Relaxed structures: Ti4CN3

In Ti4CN3, one C atom in 4 was replaced by B, O or Cl. All runs used one cell of 32 atoms, in which the atoms and the lattice relaxed.

B substituting for C in Ti4CN3 (R-3m), 1 in 4, relaxed in r2SCAN (VASP):
{"group": "R-3m", "cell": {"a": 6.038, "c": 29.655}, "sites": [["B", "3b", 0, 0, 0.5], ["C", "9d", 0, 0.5, 0.5], ["N", "3a", 0, 0, 0], ["N", "6c", 0, 0, 0.2517], ["N", "9e", 0, 0.5, 0], ["N", "18h", 0.0009, 0.5004, 0.7485], ["Ti", "6c", 0, 0, 0.1256], ["Ti", "6c", 0, 0, 0.3742], ["Ti", "18h", 0.0009, 0.5005, 0.6258], ["Ti", "18h", 0.0028, 0.5014, 0.8755]]}

B substituting for C in Ti4CN3 (R-3m), 1 in 4, relaxed in PBEsol (Quantum ESPRESSO):
{"group": "R-3m", "cell": {"a": 5.987, "c": 29.398}, "sites": [["B", "3a", 0, 0, 0], ["C", "9e", 0, 0.5, 0], ["N", "3b", 0, 0, 0.5], ["N", "6c", 0, 0, 0.2484], ["N", "9d", 0, 0.5, 0.5], ["N", "18h", 0.0008, 0.5004, 0.2487], ["Ti", "6c", 0, 0, 0.1258], ["Ti", "6c", 0, 0, 0.3747], ["Ti", "18h", 0.001, 0.5005, 0.1258], ["Ti", "18h", 0.0037, 0.5018, 0.3758]]}

O substituting for C in Ti4CN3 (R-3m), 1 in 4, relaxed in r2SCAN (VASP):
{"group": "R-3m", "cell": {"a": 6.026, "c": 29.494}, "sites": [["C", "9e", 0, 0.5, 0], ["N", "3b", 0, 0, 0.5], ["N", "6c", 0, 0, 0.2493], ["N", "9d", 0, 0.5, 0.5], ["N", "18h", 0.0018, 0.5009, 0.7508], ["O", "3a", 0, 0, 0], ["Ti", "6c", 0, 0, 0.1254], ["Ti", "6c", 0, 0, 0.3747], ["Ti", "18h", 0.0023, 0.5012, 0.8748], ["Ti", "18h", 0.0119, 0.506, 0.3756]]}

O substituting for C in Ti4CN3 (R-3m), 1 in 4, relaxed in PBEsol (Quantum ESPRESSO):
{"group": "R-3m", "cell": {"a": 5.975, "c": 29.246}, "sites": [["C", "9e", 0, 0.5, 0], ["N", "3b", 0, 0, 0.5], ["N", "6c", 0, 0, 0.2494], ["N", "9d", 0, 0.5, 0.5], ["N", "18h", 0.0016, 0.5008, 0.7507], ["O", "3a", 0, 0, 0], ["Ti", "6c", 0, 0, 0.1254], ["Ti", "6c", 0, 0, 0.3749], ["Ti", "18h", 0.0023, 0.5012, 0.8749], ["Ti", "18h", 0.0106, 0.5053, 0.3758]]}

Cl substituting for C in Ti4CN3 (R-3m), 1 in 4, relaxed in r2SCAN (VASP):
{"group": "R-3m", "cell": {"a": 6.095, "c": 29.839}, "sites": [["C", "9d", 0, 0.5, 0.5], ["Cl", "3b", 0, 0, 0.5], ["N", "3a", 0, 0, 0], ["N", "6c", 0, 0, 0.2549], ["N", "9e", 0, 0.5, 0], ["N", "18h", 0.0009, 0.5005, 0.2515], ["Ti", "6c", 0, 0, 0.1261], ["Ti", "6c", 0, 0, 0.3742], ["Ti", "18h", 0.0021, 0.501, 0.3747], ["Ti", "18h", 0.0327, 0.5163, 0.8797]]}

Cl substituting for C in Ti4CN3 (R-3m), 1 in 4, relaxed in PBEsol (Quantum ESPRESSO):
{"group": "R-3m", "cell": {"a": 6.04, "c": 29.572}, "sites": [["C", "9e", 0, 0.5, 0], ["Cl", "3a", 0, 0, 0], ["N", "3b", 0, 0, 0.5], ["N", "6c", 0, 0, 0.2454], ["N", "9d", 0, 0.5, 0.5], ["N", "18h", 0.0008, 0.5004, 0.7514], ["Ti", "6c", 0, 0, 0.1258], ["Ti", "6c", 0, 0, 0.3744], ["Ti", "18h", 0.002, 0.501, 0.8746], ["Ti", "18h", 0.0309, 0.5154, 0.3796]]}
